Relaxed structures: V2MoSe6

The V and Mo atoms of V2MoSe6 were arranged in different patterns on the sites that they share. All patterns used one cell of 18 atoms with 6 of these sites, and the atoms and the lattice relaxed.

V2MoSe6 (P-1), C2/m order, relaxed in r2SCAN+D3(BJ):
{"group": "P-1", "cell": {"a": 3.315, "b": 7.428, "c": 8.094, "alpha": 110.99, "beta": 101.81, "gamma": 90.01}, "sites": [["Mo", "1a", 0, 0, 0], ["Se", "2i", 0.1716, 0.0767, 0.3435], ["Se", "2i", 0.1749, 0.5583, 0.3496], ["Se", "2i", 0.4935, 0.2561, 0.9868], ["V", "2i", 0.3524, 0.7101, 0.7048]]}

V2MoSe6 (P-1), C2/m order, relaxed in rVV10:
{"group": "P-1", "cell": {"a": 3.364, "b": 7.53, "c": 8.182, "alpha": 110.62, "beta": 101.86, "gamma": 90.01}, "sites": [["Mo", "1a", 0, 0, 0], ["Se", "2i", 0.1726, 0.076, 0.3454], ["Se", "2i", 0.1743, 0.5583, 0.3485], ["Se", "2i", 0.492, 0.2568, 0.9838], ["V", "2i", 0.3533, 0.7118, 0.7067]]}

V2MoSe6 (P-1), P-1 order, relaxed in rVV10:
{"group": "P-1", "cell": {"a": 6.72, "b": 7.485, "c": 8.248, "alpha": 69.47, "beta": 78.25, "gamma": 90.0}, "sites": [["Mo", "2i", 0.3225, 0.2849, 0.7089], ["Se", "2i", 0.0782, 0.0618, 0.6664], ["Se", "2i", 0.085, 0.5684, 0.6488], ["Se", "2i", 0.2443, 0.2477, 0.023], ["Se", "2i", 0.2527, 0.7496, 0.9895], ["Se", "2i", 0.4094, 0.4322, 0.3496], ["Se", "2i", 0.4108, 0.9373, 0.3348], ["V", "1a", 0, 0, 0], ["V", "1d", 0.5, 0, 0], ["V", "2i", 0.1749, 0.7072, 0.2978]]}

V2MoSe6 (P1), P1 order, relaxed in rVV10:
18
Lattice="0.0183 6.7183 -0.0005 2.9636 0.0087 -7.0061 -7.9733 -1.7017 -0.3238" pbc="T T T"
Mo -4.982 1.931 -7.28
V -4.963 4.74 -7.278
Se -2.471 1.641 -6.704
Se -2.516 5.07 -6.716
Se 2.127 1.666 -5.361
Mo -3.543 3.351 -5.19
Se 1.947 5.089 -5.162
V -3.556 0.033 -5.136
Se -1.104 0.005 -4.062
Se -1.069 3.355 -4.071
Se -3.942 1.647 -3.251
Se -3.903 5.067 -3.235
V -1.431 1.649 -2.189
Se -7.024 3.368 -2.16
V -1.458 4.994 -2.194
Se -7.136 -0.054 -1.956
Se -2.42 -0.016 -0.664
Se -2.477 3.355 -0.693

V2MoSe6 (P1), Cm order, relaxed in r2SCAN+D3(BJ):
18
Lattice="0 6.6092 0.0001 2.9675 -0.0001 -6.7922 -7.9801 -1.6523 -0.3123" pbc="T T T"
V -4.962 1.652 -6.973
V -4.962 4.957 -6.973
Se -2.487 1.652 -6.615
Se -2.487 4.957 -6.615
Mo -3.524 0 -5.083
Se 2.037 1.652 -5.096
Mo -3.524 3.305 -5.083
Se 2.037 4.957 -5.096
Se -1.127 0 -3.956
Se -1.127 3.305 -3.956
Se -3.899 1.652 -3.139
Se -3.899 4.957 -3.139
V -1.502 1.652 -2.103
V -1.502 4.956 -2.103
Se -7.191 0 -1.957
Se -7.191 3.304 -1.957
Se -2.408 0 -0.601
Se -2.408 3.305 -0.601

V2MoSe6 (P1), Cm order, relaxed in rVV10:
18
Lattice="-0.0005 6.7077 0.0004 2.9826 -0.0006 -6.8728 -8.0914 -1.6764 -0.3469" pbc="T T T"
V -5.062 1.677 -7.094
V -5.062 5.031 -7.094
Se -2.539 1.677 -6.73
Se -2.539 5.031 -6.729
Mo -3.596 0 -5.169
Mo -3.596 3.354 -5.169
Se 2.034 1.676 -5.144
Se 2.034 5.03 -5.144
Se -1.152 0 -4.02
Se -1.152 3.354 -4.02
Se -3.969 1.677 -3.187
Se -3.969 5.031 -3.187
V -1.521 1.677 -2.123
V -1.521 5.03 -2.123
Se -7.282 0.001 -2.026
Se -7.282 3.355 -2.026
Se -2.459 0 -0.605
Se -2.459 3.354 -0.605
